Relaxed structures: Sn

Films of Sn with (110) faces were cut to different thicknesses. Hydrogen caps every broken bond. The in-plane lattice was held at the bulk's, and all atoms relaxed.

The (110) surface of Sn (Fd-3m), 4.7 Å film, hydrogen-capped, relaxed in PBE (Quantum ESPRESSO):
8
Lattice="4.7092 0 0 0 6.6599 0 0 0 18.2098" pbc="T T F"
H 2.355 2.37 6.56
H 0 5.955 6.56
Sn 2.355 3.365 7.988
Sn 0 4.959 7.988
Sn 0 0.036 10.222
Sn 2.355 1.629 10.222
H 2.355 2.625 11.65
H 0 5.7 11.65

The (110) surface of Sn (Fd-3m), 4.7 Å film, hydrogen-capped, relaxed in WC (SIESTA):
8
Lattice="4.6466 0 0 0 6.5712 0 0 0 18.2098" pbc="T T F"
H 2.323 2.308 6.564
H 0 5.906 6.564
Sn 2.323 3.313 7.99
Sn 0 4.901 7.99
Sn 0 0.027 10.22
Sn 2.323 1.616 10.22
H 2.323 2.62 11.645
H 0 5.594 11.645

The (110) surface of Sn (Fd-3m), 9.4 Å film, hydrogen-capped, relaxed in PBE (Quantum ESPRESSO):
12
Lattice="4.7092 0 0 0 6.6599 0 0 0 22.9138" pbc="T T F"
H 2.355 2.364 6.568
H 0 5.961 6.568
Sn 2.355 3.359 8
Sn 0 4.966 8
Sn 0 0.005 10.294
Sn 2.355 1.66 10.294
Sn 2.355 3.335 12.62
Sn 0 4.99 12.62
Sn 0 0.029 14.913
Sn 2.355 1.636 14.913
H 2.355 2.631 16.346
H 0 5.693 16.346

The (110) surface of Sn (Fd-3m), 9.4 Å film, hydrogen-capped, relaxed in WC (SIESTA):
12
Lattice="4.6466 0 0 0 6.5712 0 0 0 22.9138" pbc="T T F"
H 2.323 2.305 6.599
H 0 5.909 6.599
Sn 2.323 3.309 8.03
Sn 0 4.905 8.03
Sn 0 0.003 10.307
Sn 2.323 1.64 10.307
Sn 2.323 3.289 12.607
Sn 0 4.925 12.607
Sn 0 0.023 14.884
Sn 2.323 1.62 14.884
H 2.323 2.623 16.315
H 0 5.591 16.315

The (110) surface of Sn (Fd-3m), 14.1 Å film, hydrogen-capped, relaxed in PBE (Quantum ESPRESSO):
16
Lattice="4.7092 0 0 0 6.6599 0 0 0 27.6178" pbc="T T F"
H 2.355 2.358 6.562
H 0 5.967 6.562
Sn 2.355 3.357 7.993
Sn 0 4.967 7.993
Sn 0 0.002 10.295
Sn 2.355 1.663 10.295
Sn 2.355 3.328 12.636
Sn 0 4.997 12.636
Sn 2.355 1.667 14.982
Sn 0 6.658 14.982
Sn 2.355 3.332 17.323
Sn 0 4.993 17.323
Sn 0 0.028 19.625
Sn 2.355 1.637 19.625
H 2.355 2.637 21.056
H 0 5.688 21.056

The (110) surface of Sn (Fd-3m), 14.1 Å film, hydrogen-capped, relaxed in WC (SIESTA):
16
Lattice="4.6466 0 0 0 6.5712 0 0 0 27.6178" pbc="T T F"
H 2.323 2.303 6.628
H 0 5.911 6.628
Sn 2.323 3.308 8.059
Sn 0 4.906 8.059
Sn 0 0.002 10.341
Sn 2.323 1.641 10.341
Sn 2.323 3.286 12.651
Sn 0 4.928 12.651
Sn 0 0 14.966
Sn 2.323 1.642 14.966
Sn 2.323 3.288 17.277
Sn 0 4.926 17.277
Sn 0 0.022 19.559
Sn 2.323 1.62 19.559
H 2.323 2.626 20.99
H 0 5.588 20.99

The (110) surface of Sn (Fd-3m), 18.8 Å film, hydrogen-capped, relaxed in PBE (Quantum ESPRESSO):
20
Lattice="4.7092 0 0 0 6.6599 0 0 0 32.3219" pbc="T T F"
H 2.355 2.36 6.559
H 0 5.965 6.559
Sn 2.355 3.358 7.991
Sn 0 4.967 7.991
Sn 0 0.003 10.293
Sn 2.355 1.662 10.293
Sn 2.355 3.328 12.635
Sn 0 4.996 12.635
Sn 2.355 1.667 14.985
Sn 0 6.658 14.985
Sn 2.355 3.328 17.337
Sn 0 4.997 17.337
Sn 2.355 1.666 19.687
Sn 0 6.658 19.687
Sn 2.355 3.333 22.029
Sn 0 4.992 22.029
Sn 0 0.028 24.331
Sn 2.355 1.637 24.331
H 2.355 2.635 25.763
H 0 5.69 25.763

The (110) surface of Sn (Fd-3m), 18.8 Å film, hydrogen-capped, relaxed in WC (SIESTA):
20
Lattice="4.6466 0 0 0 6.5712 0 0 0 32.3219" pbc="T T F"
H 2.323 2.303 6.653
H 0 5.911 6.653
Sn 2.323 3.308 8.085
Sn 0 4.906 8.085
Sn 0 0.001 10.368
Sn 2.323 1.641 10.368
Sn 2.323 3.285 12.681
Sn 0 4.929 12.681
Sn 2.323 1.644 15.001
Sn 0 6.57 15.001
Sn 2.323 3.284 17.321
Sn 0 4.93 17.321
Sn 2.323 1.644 19.641
Sn 0 6.57 19.641
Sn 2.323 3.287 21.954
Sn 0 4.927 21.954
Sn 0 0.022 24.237
Sn 2.323 1.621 24.237
H 2.323 2.625 25.669
H 0 5.589 25.669
